Relaxed structures: MoReS4

In MoReS4, every S atom was replaced by Se or Te. Each began in the structure of MoReS4, and the atoms and the lattice relaxed within its symmetry.

MoReS4 (P-6m2), unstable to distortion according to a learned potential, relaxed in rVV10:
{"group": "P-6m2", "cell": {"a": 3.239, "c": 12.203}, "sites": [["Mo", "1e", "2/3", "1/3", 0], ["Re", "1d", "1/3", "2/3", 0.5], ["S", "2h", "1/3", "2/3", 0.1288], ["S", "2i", "2/3", "1/3", 0.3743]]}

MoReSe4 (P-6m2), held on the lattice of MoReS4, relaxed in rVV10:
{"group": "P-6m2", "cell": {"a": 3.239, "c": 12.205}, "sites": [["Mo", "1e", "2/3", "1/3", 0], ["Re", "1d", "1/3", "2/3", 0.5], ["Se", "2h", "1/3", "2/3", 0.1395], ["Se", "2i", "2/3", "1/3", 0.3597]]}
